Crystal record: Li2PbGeTe4 (I-4)

This crystal was derived from Cu2PbGeSe4 (I-4; itself made from CuInSe2 by substitution) by replacing Cu by Li, then replacing Se by Te.

How was it computed?
The geometry is from PBEsol (VASP, 520 eV cutoff) under symmetry constraints. Single-point runs followed with the hybrid HSE06@PBE (GPAW). Values from the machine-learned potential SevenNet-0+D3(BJ) follow a separate relaxation.

Computing times, on virtual CPUs of a shared server
Method | k-points | One run
PBEsol (VASP) | 5×5×5 | not given
r2SCAN (GPAW) | 5×5×5 | 7.4 min on 2 CPUs
HSE06@PBE (GPAW) | 3×3×3 | 1.8 min on 2 CPUs
SevenNet-0+D3(BJ) | n/a | under 1 s on 1 CPU
One run is the wall time to compute the 8-atom cell from scratch, at fixed geometry with those k-points, plus any analysis of its bands, orbitals and charges, which differs between methods.

A machine-learned potential finds that this structure, once disturbed, distorts and gains at least 11 meV per atom. The HSE06@PBE k-mesh misses a band edge, which was reached by a step of 0.40 eV along the PBEsol bands. Spin-orbit coupling is left out of the properties listed below, though the crystal holds Pb and Te.

Where are the atoms?
The crystal is tetragonal (I-4). Its primitive cell in fractional coordinates:
a, b, c = 7.942, 7.942, 7.942 Å; α, β, γ = 131.92°, 131.92°, 70.35°
Li 0 0 0
Li 0.75 0.25 0.5
Ge 0.5 0.5 0
Te 0.6477 0.5959 0.4675
Te 0.1283 0.1802 0.5325
Te 0.8198 0.3523 0.9482
Te 0.4041 0.8717 0.0518
Pb 0.25 0.75 0.5

What does the calculation predict?
Band gap (eV): PBEsol gives 0.12, HSE06@PBE gives 0.58
Formation energy (eV/atom): PBEsol gives −0.358, SevenNet-0+D3(BJ) gives −0.425
Volume per atom (Å³): PBEsol gives 33.97, SevenNet-0+D3(BJ) gives 32.76
Bulk modulus (GPa): SevenNet-0+D3(BJ) gives 26

What is known of its stability?
At 0 K, local-orbital PBE+D3(BJ) in the program CP2K finds no imaginary vibration at the zone centre, though SevenNet-0+D3(BJ) finds a vibration that is very soft or unstable.